SrPtIn (P-62m)

The starting structure is a calculated one from the Alexandria database (agm002189518).

Method
Our DFT code relaxed the cell in r2SCAN, with our DFT code's soft PAW datasets, plane waves to 500 eV, Gaussian smearing of 0.1 eV. That geometry also served for the hybrid HSE06 (our DFT code). A copy was also relaxed with PBEsol (our DFT code) and the machine-learned potential SevenNet-0.

Computing times, on virtual CPUs of a shared AMD EPYC server
Method | k-points | One run
r2SCAN (our DFT code) | 5×5×8 | 74 s on 1 CPU
r2SCAN (VASP) | 5×5×8 | not given
PBEsol (our DFT code) | 5×5×8 | 42 s on 1 CPU
r2SCAN+SOC (our DFT code) | 5×5×8 | 95 s on 2 CPUs
HSE06 (our DFT code) | 5×5×8 | 1.7 min on 8 CPUs
SevenNet-0 | n/a | under 1 s on 1 CPU
One run is the wall time to compute the 9-atom cell from scratch, at fixed geometry with those k-points, plus any analysis of its bands, orbitals and charges, which differs between methods.

HSE06 tends to make a metal's bands too wide and its moments too large, so a GGA is often nearer to measurement. The density of states is a broadened average over interpolated bands, and can be 20% or more from the value at the Fermi level itself.

Properties
Property | r2SCAN | HSE06 | PBEsol | SevenNet-0
Formation energy (eV/atom) | −0.855 | n/a | −0.737 | −0.784
Volume per atom (Å³) | 24.43 | n/a | 23.71 | 24.92
Bulk modulus (GPa) | n/a | n/a | 73 | 68
Density of states at E_F (states/eV per atom) | 0.52 | 0.45 | 0.56 | n/a
Highest phonon at Γ (cm⁻¹) | n/a | n/a | 153 | 124

It has no band gap in r2SCAN. It has none in HSE06 either.

Stability
At 0 K, PBEsol finds no imaginary vibration at the zone centre.

Structure
The crystal is hexagonal (P-62m). Its primitive cell in POSCAR format:
SrPtIn
1.0
7.616 0 0
-3.808 6.5957 0
0 0 4.3769
Sr In Pt
3 3 3
Direct
0 0.5868 0
0.5868 0 0
0.4132 0.4132 0
0 0.245 0.5
0.245 0 0.5
0.755 0.755 0.5
0 0 0
0.6667 0.3333 0.5
0.3333 0.6667 0.5